Relaxed structures: InSe

In InSe, one Se atom in 16 (site 1 of 2) was replaced by Cd, Sn or Au. All runs used one cell of 32 atoms, in which the atoms and the lattice relaxed.

InSe (P-6m2), relaxed in vdW-DF2 (VASP):
{"group": "P-6m2", "cell": {"a": 4.26, "c": 17.218}, "sites": [["In", "2g", 0, 0, 0.0845], ["In", "2h", "1/3", "2/3", 0.4155], ["Se", "2g", 0, 0, 0.342], ["Se", "2i", "2/3", "1/3", 0.158]]}

Cd substituting for Se (site 1 of 2) in InSe (P-6m2), 1 in 16, relaxed in r2SCAN+D3(BJ) (our DFT code):
{"group": "P3m1", "cell": {"a": 8.076, "c": 16.571}, "sites": [["Cd", "1a", 0, 0, 0.3015], ["In", "1a", 0, 0, 0.0786], ["In", "1a", 0, 0, 0.912], ["In", "1c", "2/3", "1/3", 0.4159], ["In", "1c", "2/3", "1/3", 0.5837], ["In", "3d", 0.162, 0.3239, 0.4113], ["In", "3d", 0.1672, 0.3345, 0.5805], ["In", "3d", 0.5002, 0.0003, 0.0914], ["In", "3d", 0.5009, 0.0018, 0.9222], ["Se", "1a", 0, 0, 0.6567], ["Se", "1b", "1/3", "2/3", 0.1651], ["Se", "1b", "1/3", "2/3", 0.8485], ["Se", "3d", 0.001, 0.5005, 0.6582], ["Se", "3d", 0.3204, 0.1602, 0.1654], ["Se", "3d", 0.3389, 0.1694, 0.8439], ["Se", "3d", 0.5005, 0.001, 0.3397]]}

Cd substituting for Se (site 1 of 2) in InSe (P-6m2), 1 in 16, relaxed in rVV10 (our DFT code):
{"group": "P3m1", "cell": {"a": 8.27, "c": 16.561}, "sites": [["Cd", "1a", 0, 0, 0.3022], ["In", "1a", 0, 0, 0.0769], ["In", "1a", 0, 0, 0.9072], ["In", "1c", "2/3", "1/3", 0.4161], ["In", "1c", "2/3", "1/3", 0.5874], ["In", "3d", 0.001, 0.5005, 0.0911], ["In", "3d", 0.1632, 0.3265, 0.4118], ["In", "3d", 0.1671, 0.3342, 0.5847], ["In", "3d", 0.5008, 0.0016, 0.9187], ["Se", "1a", 0, 0, 0.6622], ["Se", "1b", "1/3", "2/3", 0.1672], ["Se", "1b", "1/3", "2/3", 0.8435], ["Se", "3d", 0.001, 0.5005, 0.6634], ["Se", "3d", 0.3209, 0.1605, 0.1656], ["Se", "3d", 0.3397, 0.1699, 0.8389], ["Se", "3d", 0.5007, 0.0014, 0.3382]]}

Cd substituting for Se (site 1 of 2) in InSe (P-6m2), 1 in 16, relaxed in vdW-DF2 (VASP):
{"group": "P3m1", "cell": {"a": 8.565, "c": 17.166}, "sites": [["Cd", "1a", 0, 0, 0.3062], ["In", "1a", 0, 0, 0.077], ["In", "1a", 0, 0, 0.9086], ["In", "1c", "2/3", "1/3", 0.4173], ["In", "1c", "2/3", "1/3", 0.5872], ["In", "3d", 0.0013, 0.5006, 0.0893], ["In", "3d", 0.1654, 0.3308, 0.413], ["In", "3d", 0.1663, 0.3326, 0.5857], ["In", "3d", 0.5005, 0.001, 0.9183], ["Se", "1a", 0, 0, 0.6606], ["Se", "1b", "1/3", "2/3", 0.1621], ["Se", "1b", "1/3", "2/3", 0.8465], ["Se", "3d", 0.3236, 0.1618, 0.1602], ["Se", "3d", 0.3383, 0.1692, 0.8429], ["Se", "3d", 0.5001, 0.0002, 0.6598], ["Se", "3d", 0.5009, 0.0019, 0.3424]]}

Cd substituting for Se (site 1 of 2) in InSe (P-6m2), 1 in 16, relaxed in HSE06+D3(BJ) (our DFT code):
{"group": "P3m1", "cell": {"a": 7.973, "c": 16.222}, "sites": [["Cd", "1a", 0, 0, 0.2979], ["In", "1a", 0, 0, 0.0777], ["In", "1a", 0, 0, 0.9091], ["In", "1c", "2/3", "1/3", 0.4157], ["In", "1c", "2/3", "1/3", 0.5856], ["In", "3d", 0.0012, 0.5006, 0.091], ["In", "3d", 0.1612, 0.3225, 0.4122], ["In", "3d", 0.1677, 0.3353, 0.5834], ["In", "3d", 0.5002, 0.0003, 0.9199], ["Se", "1a", 0, 0, 0.6611], ["Se", "1b", "1/3", "2/3", 0.1681], ["Se", "1b", "1/3", "2/3", 0.8427], ["Se", "3d", 0.0001, 0.5, 0.6629], ["Se", "3d", 0.3214, 0.1607, 0.1668], ["Se", "3d", 0.3398, 0.1699, 0.8396], ["Se", "3d", 0.5002, 0.0005, 0.3383]]}

Sn substituting for Se (site 1 of 2) in InSe (P-6m2), 1 in 16, spin-polarized, relaxed in r2SCAN+D3(BJ) (our DFT code):
{"group": "P3m1", "cell": {"a": 8.09, "c": 16.831}, "sites": [["In", "1a", 0, 0, 0.0799], ["In", "1a", 0, 0, 0.9149], ["In", "1c", "2/3", "1/3", 0.4185], ["In", "1c", "2/3", "1/3", 0.5843], ["In", "3d", 0, 0.5, 0.9174], ["In", "3d", 0.0009, 0.5004, 0.0832], ["In", "3d", 0.1663, 0.3326, 0.4183], ["In", "3d", 0.1683, 0.3367, 0.5845], ["Se", "1a", 0, 0, 0.6568], ["Se", "1b", "1/3", "2/3", 0.1579], ["Se", "1b", "1/3", "2/3", 0.8434], ["Se", "3d", 0.3308, 0.1654, 0.1569], ["Se", "3d", 0.3348, 0.1674, 0.8428], ["Se", "3d", 0.5001, 0.0001, 0.3446], ["Se", "3d", 0.5007, 0.0015, 0.66], ["Sn", "1a", 0, 0, 0.3218]]}

Sn substituting for Se (site 1 of 2) in InSe (P-6m2), 1 in 16, spin-polarized, relaxed in rVV10 (our DFT code):
{"group": "P3m1", "cell": {"a": 8.287, "c": 16.692}, "sites": [["In", "1a", 0, 0, 0.0783], ["In", "1a", 0, 0, 0.9091], ["In", "1c", "2/3", "1/3", 0.4166], ["In", "1c", "2/3", "1/3", 0.5872], ["In", "3d", 0.0005, 0.5003, 0.9153], ["In", "3d", 0.0018, 0.5009, 0.0859], ["In", "3d", 0.1633, 0.3266, 0.4167], ["In", "3d", 0.168, 0.336, 0.5878], ["Se", "1a", 0, 0, 0.6624], ["Se", "1b", "1/3", "2/3", 0.1628], ["Se", "1b", "1/3", "2/3", 0.8393], ["Se", "3d", 0.0009, 0.5004, 0.342], ["Se", "3d", 0.3281, 0.164, 0.1602], ["Se", "3d", 0.337, 0.1685, 0.8383], ["Se", "3d", 0.5007, 0.0015, 0.6648], ["Sn", "1a", 0, 0, 0.3114]]}

Sn substituting for Se (site 1 of 2) in InSe (P-6m2), 1 in 16, spin-polarized, relaxed in vdW-DF2 (VASP):
{"group": "P3m1", "cell": {"a": 8.569, "c": 17.288}, "sites": [["In", "1a", 0, 0, 0.0771], ["In", "1a", 0, 0, 0.9094], ["In", "1c", "2/3", "1/3", 0.4183], ["In", "1c", "2/3", "1/3", 0.5875], ["In", "3d", 0.0005, 0.5003, 0.9154], ["In", "3d", 0.0017, 0.5008, 0.0848], ["In", "3d", 0.1628, 0.3256, 0.4172], ["In", "3d", 0.1677, 0.3353, 0.5879], ["Se", "1a", 0, 0, 0.6597], ["Se", "1b", "1/3", "2/3", 0.1582], ["Se", "1b", "1/3", "2/3", 0.8429], ["Se", "3d", 0.0003, 0.5001, 0.3468], ["Se", "3d", 0.3284, 0.1642, 0.1554], ["Se", "3d", 0.3365, 0.1683, 0.8419], ["Se", "3d", 0.5008, 0.0017, 0.6616], ["Sn", "1a", 0, 0, 0.3137]]}

Au substituting for Se (site 1 of 2) in InSe (P-6m2), 1 in 16, spin-polarized, relaxed in r2SCAN+D3(BJ) (our DFT code):
{"group": "P3m1", "cell": {"a": 8.056, "c": 16.504}, "sites": [["Au", "1a", 0, 0, 0.3148], ["In", "1a", 0, 0, 0.0824], ["In", "1a", 0, 0, 0.9147], ["In", "1c", "2/3", "1/3", 0.4144], ["In", "1c", "2/3", "1/3", 0.5822], ["In", "3d", 0.1591, 0.3182, 0.4093], ["In", "3d", 0.1647, 0.3294, 0.5791], ["In", "3d", 0.5012, 0.0024, 0.922], ["In", "3d", 0.5012, 0.0025, 0.0913], ["Se", "1a", 0, 0, 0.6591], ["Se", "1b", "1/3", "2/3", 0.1643], ["Se", "1b", "1/3", "2/3", 0.8477], ["Se", "3d", 0.0028, 0.5014, 0.6558], ["Se", "3d", 0.3234, 0.1617, 0.1669], ["Se", "3d", 0.3374, 0.1687, 0.8433], ["Se", "3d", 0.5001, 0.0003, 0.3391]]}

Au substituting for Se (site 1 of 2) in InSe (P-6m2), 1 in 16, spin-polarized, relaxed in rVV10 (our DFT code):
{"group": "P3m1", "cell": {"a": 8.253, "c": 16.455}, "sites": [["Au", "1a", 0, 0, 0.3126], ["In", "1a", 0, 0, 0.0812], ["In", "1a", 0, 0, 0.9101], ["In", "1c", "2/3", "1/3", 0.4138], ["In", "1c", "2/3", "1/3", 0.5852], ["In", "3d", 0.1602, 0.3204, 0.4091], ["In", "3d", 0.1644, 0.3289, 0.5828], ["In", "3d", 0.5009, 0.0017, 0.0924], ["In", "3d", 0.5012, 0.0023, 0.9192], ["Se", "1a", 0, 0, 0.6642], ["Se", "1b", "1/3", "2/3", 0.1672], ["Se", "1b", "1/3", "2/3", 0.8434], ["Se", "3d", 0.0031, 0.5015, 0.6602], ["Se", "3d", 0.3217, 0.1609, 0.1686], ["Se", "3d", 0.3382, 0.1691, 0.8385], ["Se", "3d", 0.5004, 0.0008, 0.3367]]}

Au substituting for Se (site 1 of 2) in InSe (P-6m2), 1 in 16, spin-polarized, relaxed in vdW-DF2 (VASP):
{"group": "P3m1", "cell": {"a": 8.542, "c": 17.097}, "sites": [["Au", "1a", 0, 0, 0.3265], ["In", "1a", 0, 0, 0.0828], ["In", "1a", 0, 0, 0.9132], ["In", "1c", "2/3", "1/3", 0.4135], ["In", "1c", "2/3", "1/3", 0.5834], ["In", "3d", 0.1648, 0.3296, 0.4118], ["In", "3d", 0.165, 0.33, 0.5841], ["In", "3d", 0.5004, 0.0007, 0.0891], ["In", "3d", 0.5007, 0.0014, 0.918], ["Se", "1a", 0, 0, 0.6605], ["Se", "1b", "1/3", "2/3", 0.1613], ["Se", "1b", "1/3", "2/3", 0.8455], ["Se", "3d", 0.0007, 0.5003, 0.6568], ["Se", "3d", 0.327, 0.1635, 0.1621], ["Se", "3d", 0.3357, 0.1679, 0.8426], ["Se", "3d", 0.5003, 0.0006, 0.34]]}
